Relaxed structures: SiP2

Sheets with different numbers of (010) layers were taken from layered SiP2, stacked as in the bulk. Each sheet stands free in vacuum, and its atoms and in-plane lattice relaxed.

SiP2 (Pbam), relaxed in PBE+D3(BJ) (GPAW):
{"group": "Pbam", "cell": {"a": 9.45, "b": 13.854, "c": 3.454}, "sites": [["P", "4g", 0.1476, 0.7941, 0], ["P", "4g", 0.2251, 0.0408, 0], ["P", "4h", 0.0615, 0.3983, 0.5], ["P", "4h", 0.1066, 0.111, 0.5], ["Si", "4g", 0.0815, 0.6384, 0], ["Si", "4h", 0.2033, 0.2661, 0.5]]}

A sheet of SiP2 (Pbam), 1 layer, relaxed in PBE+D3(BJ) (GPAW):
12
Lattice="3.4381 0 0 0 9.7394 0 0 0 18.7928" pbc="T T F"
P 0 7.472 6.606
P 1.719 4.355 7.352
P 1.719 8.617 7.538
Si 0 5.664 7.978
P 0 1.485 8.668
Si 1.719 2.891 9.084
Si 1.719 7.761 9.709
P 0 6.355 10.125
Si 0 0.794 10.815
P 1.719 3.747 11.255
P 1.719 9.224 11.44
P 0 2.603 12.187

A sheet of SiP2 (Pbam), 2 layers, relaxed in PBE+D3(BJ) (GPAW):
24
Lattice="3.4454 0 0 0 9.6043 0 0 0 25.7183" pbc="T T F"
P 0 7.32 6.57
P 1.723 4.183 7.332
P 1.723 8.452 7.516
Si 0 5.503 7.927
P 0 1.396 8.745
Si 1.723 2.808 9.136
Si 1.723 7.564 9.676
P 0 6.16 10.084
Si 0 0.732 10.892
P 1.723 3.693 11.296
P 1.723 8.994 11.437
P 0 2.558 12.251
P 0 7.046 13.468
P 1.723 0.611 14.281
P 1.723 5.911 14.422
Si 0 8.872 14.827
P 0 3.444 15.634
Si 1.723 2.041 16.043
Si 1.723 6.796 16.582
P 0 8.208 16.974
Si 0 4.101 17.791
P 1.723 1.152 18.202
P 1.723 5.422 18.386
P 0 2.285 19.149

A sheet of SiP2 (Pbam), 3 layers, relaxed in PBE+D3(BJ) (GPAW):
36
Lattice="3.4479 0 0 0 9.5353 0 0 0 32.6439" pbc="T T F"
P 0 7.329 6.544
P 1.724 4.184 7.307
P 1.724 8.457 7.497
Si 0 5.507 7.893
P 0 1.421 8.751
Si 1.724 2.834 9.13
Si 1.724 7.557 9.654
P 0 6.152 10.051
Si 0 0.772 10.901
P 1.724 3.73 11.289
P 1.724 8.961 11.436
P 0 2.602 12.253
P 0 6.967 13.439
P 1.724 0.605 14.278
P 1.724 5.838 14.4
Si 0 8.79 14.799
P 0 3.38 15.692
Si 1.724 1.971 16.091
Si 1.724 6.739 16.553
P 0 8.147 16.952
Si 0 4.023 17.844
P 1.724 1.07 18.244
P 1.724 5.373 18.366
P 0 2.2 19.205
P 0 7.37 20.391
P 1.724 4.194 21.208
P 1.724 8.498 21.355
Si 0 5.539 21.743
P 0 1.384 22.592
Si 1.724 2.789 22.99
Si 1.724 7.602 23.513
P 0 6.188 23.893
Si 0 0.74 24.751
P 1.724 3.69 25.147
P 1.724 8.951 25.336
P 0 2.562 26.1
